Relaxed structures: CO2

Hydrostatic pressure was applied to CO2. The atoms and the lattice relaxed at each pressure.

CO2 (P6222), unstable to distortion according to a learned potential, relaxed in AM05 (VASP):
{"group": "P6_222", "cell": {"a": 4.264, "c": 4.638}, "sites": [["C", "3c", 0, 0.5, "2/3"], ["O", "6j", 0.1904, 0.3808, 0.5]]}

CO2 (P6222), at 3 GPa, relaxed in r2SCAN (our DFT code):
{"group": "P6_222", "cell": {"a": 4.228, "c": 4.613}, "sites": [["C", "3c", 0, 0.5, "2/3"], ["O", "6j", 0.1896, 0.3792, 0.5]]}

CO2 (P6222), at 3 GPa, relaxed in PBEsol (our DFT code):
{"group": "P6_222", "cell": {"a": 4.232, "c": 4.621}, "sites": [["C", "3c", 0, 0.5, "2/3"], ["O", "6j", 0.1893, 0.3786, 0.5]]}

CO2 (P6222), at 3 GPa, relaxed in AM05 (VASP):
{"group": "P6_222", "cell": {"a": 4.244, "c": 4.627}, "sites": [["C", "3c", 0, 0.5, "2/3"], ["O", "6j", 0.19, 0.3799, 0.5]]}

CO2 (P6222), at 3 GPa, relaxed in LDA (CP2K):
{"group": "P6_222", "cell": {"a": 4.201, "c": 4.615}, "sites": [["C", "3c", 0, 0.5, "2/3"], ["O", "6j", 0.1889, 0.3778, 0.5]]}

CO2 (P6222), at 6 GPa, relaxed in r2SCAN (our DFT code):
{"group": "P6_222", "cell": {"a": 4.209, "c": 4.603}, "sites": [["C", "3c", 0, 0.5, "2/3"], ["O", "6j", 0.1892, 0.3784, 0.5]]}

CO2 (P6222), at 6 GPa, relaxed in PBEsol (our DFT code):
{"group": "P6_222", "cell": {"a": 4.212, "c": 4.611}, "sites": [["C", "3c", 0, 0.5, "2/3"], ["O", "6j", 0.1888, 0.3777, 0.5]]}

CO2 (P6222), at 6 GPa, relaxed in AM05 (VASP):
{"group": "P6_222", "cell": {"a": 4.224, "c": 4.617}, "sites": [["C", "3c", 0, 0.5, "2/3"], ["O", "6j", 0.1895, 0.3791, 0.5]]}

CO2 (P6222), at 6 GPa, relaxed in LDA (CP2K):
{"group": "P6_222", "cell": {"a": 4.182, "c": 4.607}, "sites": [["C", "3c", 0, 0.5, "2/3"], ["O", "6j", 0.1884, 0.3768, 0.5]]}

CO2 (P6222), at 9 GPa, relaxed in r2SCAN (our DFT code):
{"group": "P6_222", "cell": {"a": 4.192, "c": 4.594}, "sites": [["C", "3c", 0, 0.5, "2/3"], ["O", "6j", 0.1888, 0.3777, 0.5]]}

CO2 (P6222), at 9 GPa, relaxed in PBEsol (our DFT code):
{"group": "P6_222", "cell": {"a": 4.193, "c": 4.603}, "sites": [["C", "3c", 0, 0.5, "2/3"], ["O", "6j", 0.1884, 0.3768, 0.5]]}

CO2 (P6222), at 9 GPa, relaxed in AM05 (VASP):
{"group": "P6_222", "cell": {"a": 4.205, "c": 4.608}, "sites": [["C", "3c", 0, 0.5, "2/3"], ["O", "6j", 0.1891, 0.3782, 0.5]]}

CO2 (P6222), at 12 GPa, relaxed in r2SCAN (our DFT code):
{"group": "P6_222", "cell": {"a": 4.175, "c": 4.586}, "sites": [["C", "3c", 0, 0.5, "2/3"], ["O", "6j", 0.1885, 0.3769, 0.5]]}

CO2 (P6222), at 12 GPa, relaxed in PBEsol (our DFT code):
{"group": "P6_222", "cell": {"a": 4.175, "c": 4.595}, "sites": [["C", "3c", 0, 0.5, "2/3"], ["O", "6j", 0.188, 0.376, 0.5]]}

CO2 (P6222), at 12 GPa, relaxed in AM05 (VASP):
{"group": "P6_222", "cell": {"a": 4.187, "c": 4.6}, "sites": [["C", "3c", 0, 0.5, "2/3"], ["O", "6j", 0.1887, 0.3773, 0.5]]}

CO2 (P6222), at 12 GPa, relaxed in LDA (CP2K):
{"group": "P6_222", "cell": {"a": 4.145, "c": 4.593}, "sites": [["C", "3c", 0, 0.5, "2/3"], ["O", "6j", 0.1875, 0.375, 0.5]]}
